Relaxed structures: Ti4CoBi2

One point defect at a time was put into Ti4CoBi2: Ti vacancy; Co vacancy; Bi vacancy. The perfect cell has 28 atoms. Its lattice was held, and the atoms relaxed.

Ti4CoBi2 (C2/c), relaxed in r2SCAN:
{"group": "C2/c", "cell": {"a": 11.607, "b": 10.544, "c": 4.852, "beta": 114.71}, "sites": [["Bi", "8f", 0.1414, 0.3587, 0.6413], ["Co", "4e", 0, 0, 0.75], ["Ti", "8f", 0.0797, 0.1932, 0.0797], ["Ti", "8f", 0.1932, 0.0797, 0.6932]]}

Ti4CoBi2 (started in C2/c), relaxed in PBEsol (doubtful: it relaxed to a cell whose proportions differ from the given one's by over 8%):
{"group": "I4/mcm", "cell": {"a": 10.436, "c": 4.807}, "sites": [["Bi", "8h", 0.1393, 0.3607, 0], ["Co", "4a", 0, 0, 0.25], ["Ti", "16k", 0.0807, 0.1938, 0.5]]}

A neutral Ti vacancy in Ti4CoBi2 (C2/c), 28-atom cell, relaxed in r2SCAN:
27
Lattice="-5.272 5.272 -2.4259 -5.272 -5.272 -2.4259 0 0 9.7037" pbc="T T T"
Co -10.505 -0.007 -3.649
Ti -8.532 -0.835 -2.415
Bi -6.768 1.52 -2.428
Ti -6.069 -3.241 -2.299
Co -10.51 0.003 -1.197
Ti -8.551 0.846 -0.085
Bi -6.749 -1.497 0.003
Ti -2.04 -0.827 0.002
Bi -3.769 1.487 0.013
Ti -6.116 3.202 -0.031
Ti -6.072 -3.22 2.314
Ti -8.505 -0.823 2.406
Ti -2.001 0.799 2.429
Bi -6.786 1.494 2.422
Ti -4.46 3.258 2.419
Bi -3.74 -1.509 2.461
Bi -6.763 -1.49 4.847
Ti -2.036 -0.824 4.847
Bi -3.758 1.517 4.838
Ti -4.469 -3.278 4.864
Ti -8.545 0.846 4.938
Ti -6.109 3.243 4.87
Co -0.045 -0.009 6.075
Bi -3.757 -1.491 7.241
Ti -2.027 0.849 7.279
Ti -4.438 3.239 7.275
Co -0.074 -0.023 8.489

A neutral Ti vacancy in Ti4CoBi2 (C2/c), 28-atom cell, relaxed in PBEsol (doubtful: it relaxed to a cell whose proportions differ from the given one's by over 8%):
27
Lattice="-5.2178 5.2178 -2.4034 -5.2178 -5.2178 -2.4034 0 0 9.6135" pbc="T T T"
Co -10.403 0.013 -3.601
Ti -8.422 -0.849 -2.392
Bi -6.694 1.489 -2.402
Ti -6.028 -3.202 -2.304
Co -10.41 0.016 -1.195
Ti -8.452 0.839 -0.081
Bi -6.647 -1.468 0.004
Ti -2.01 -0.819 0
Bi -3.762 1.448 0.007
Ti -6.059 3.18 -0.026
Ti -6.03 -3.188 2.313
Bi -3.724 -1.479 2.419
Ti -8.412 -0.835 2.386
Ti -2.003 0.811 2.405
Bi -6.695 1.458 2.396
Ti -4.4 3.215 2.398
Ti -4.406 -3.233 4.814
Bi -6.671 -1.453 4.803
Ti -2.017 -0.824 4.804
Bi -3.754 1.466 4.798
Ti -6.06 3.199 4.82
Ti -8.45 0.846 4.89
Co -0.024 -0.005 6.019
Bi -3.744 -1.461 7.192
Ti -2.021 0.846 7.209
Ti -4.385 3.2 7.208
Co -0.042 -0.014 8.412

A neutral Co vacancy in Ti4CoBi2 (C2/c), 28-atom cell, relaxed in r2SCAN:
{"group": "C2", "cell": {"a": 11.607, "b": 10.544, "c": 9.704, "beta": 114.71}, "sites": [["Bi", "4c", 0.1397, 0.3573, 0.1934], ["Bi", "4c", 0.1407, 0.6403, 0.445], ["Bi", "4c", 0.143, 0.6435, 0.947], ["Bi", "4c", 0.1434, 0.3598, 0.6985], ["Co", "2b", 0, 0.9988, 0.5], ["Co", "4c", 0.0006, 0.9999, 0.7542], ["Ti", "4c", 0.0748, 0.8145, 0.1657], ["Ti", "4c", 0.0757, 0.1842, 0.9102], ["Ti", "4c", 0.0803, 0.1978, 0.4179], ["Ti", "4c", 0.0819, 0.8035, 0.6632], ["Ti", "4c", 0.1844, 0.0758, 0.2203], ["Ti", "4c", 0.1849, 0.9253, 0.9649], ["Ti", "4c", 0.1969, 0.9181, 0.4761], ["Ti", "4c", 0.197, 0.0805, 0.7209]]}

A neutral Co vacancy in Ti4CoBi2 (C2/c), 28-atom cell, relaxed in PBEsol (doubtful: it relaxed to a cell whose proportions differ from the given one's by over 8%):
{"group": "C2", "cell": {"a": 11.489, "b": 10.436, "c": 9.613, "beta": 114.73}, "sites": [["Bi", "4c", 0.1376, 0.3592, 0.1917], ["Bi", "4c", 0.1385, 0.638, 0.4438], ["Bi", "4c", 0.1409, 0.6417, 0.946], ["Bi", "4c", 0.1415, 0.3618, 0.6981], ["Co", "2b", 0, 0.9995, 0.5], ["Co", "4c", 0.0003, 0.0001, 0.7554], ["Ti", "4c", 0.076, 0.8135, 0.1668], ["Ti", "4c", 0.0773, 0.1853, 0.9108], ["Ti", "4c", 0.0813, 0.1979, 0.4184], ["Ti", "4c", 0.0829, 0.803, 0.6638], ["Ti", "4c", 0.1861, 0.0775, 0.2217], ["Ti", "4c", 0.1865, 0.9241, 0.9653], ["Ti", "4c", 0.1971, 0.917, 0.4762], ["Ti", "4c", 0.1977, 0.0812, 0.7216]]}

A neutral Bi vacancy in Ti4CoBi2 (C2/c), 28-atom cell, relaxed in r2SCAN:
27
Lattice="-5.272 5.272 -2.4259 -5.272 -5.272 -2.4259 0 0 9.7037" pbc="T T T"
Bi -6.708 1.478 -2.48
Ti -6.096 -3.218 -2.421
Ti -8.493 -0.819 -2.425
Co -5.265 -5.241 -1.209
Ti -4.4 -3.194 -0.003
Bi -6.814 -1.537 0.046
Ti -2.043 -0.858 0.013
Ti -8.491 0.859 0.004
Bi -3.779 1.494 -0.003
Ti -6.131 3.234 -0.002
Co -5.274 -5.227 1.215
Ti -6.156 -3.261 2.425
Ti -8.536 -0.907 2.426
Ti -2.007 0.833 2.39
Ti -4.449 3.268 2.381
Bi -3.798 -1.443 2.488
Bi -6.707 1.463 2.477
Co -5.269 5.261 3.64
Bi -6.825 -1.559 4.807
Ti -2.015 -0.846 4.84
Ti -8.496 0.854 4.843
Ti -6.118 3.248 4.85
Ti -4.423 -3.251 4.853
Co -5.264 5.245 6.068
Bi -3.803 -1.425 7.217
Ti -2.003 0.815 7.315
Ti -4.451 3.266 7.318

A neutral Bi vacancy in Ti4CoBi2 (C2/c), 28-atom cell, relaxed in PBEsol (doubtful: it relaxed to a cell whose proportions differ from the given one's by over 8%):
27
Lattice="-5.2178 5.2178 -2.4034 -5.2178 -5.2178 -2.4034 0 0 9.6135" pbc="T T T"
Bi -6.623 1.44 -2.454
Ti -6.049 -3.187 -2.398
Ti -8.407 -0.826 -2.401
Co -5.213 -5.198 -1.199
Ti -4.35 -3.158 -0.002
Bi -6.712 -1.488 0.031
Ti -2.026 -0.857 0.01
Ti -8.401 0.86 0.004
Bi -3.767 1.451 -0.003
Ti -6.079 3.197 -0.001
Co -5.22 -5.182 1.203
Ti -6.107 -3.21 2.403
Ti -8.431 -0.909 2.403
Ti -2.002 0.843 2.379
Ti -4.386 3.221 2.365
Bi -3.787 -1.408 2.464
Bi -6.623 1.425 2.451
Co -5.215 5.204 3.605
Ti -4.372 -3.212 4.808
Bi -6.725 -1.511 4.777
Ti -2.002 -0.84 4.798
Ti -8.406 0.852 4.799
Ti -6.058 3.206 4.802
Co -5.21 5.19 6.01
Bi -3.784 -1.397 7.153
Ti -1.993 0.825 7.238
Ti -4.387 3.215 7.242
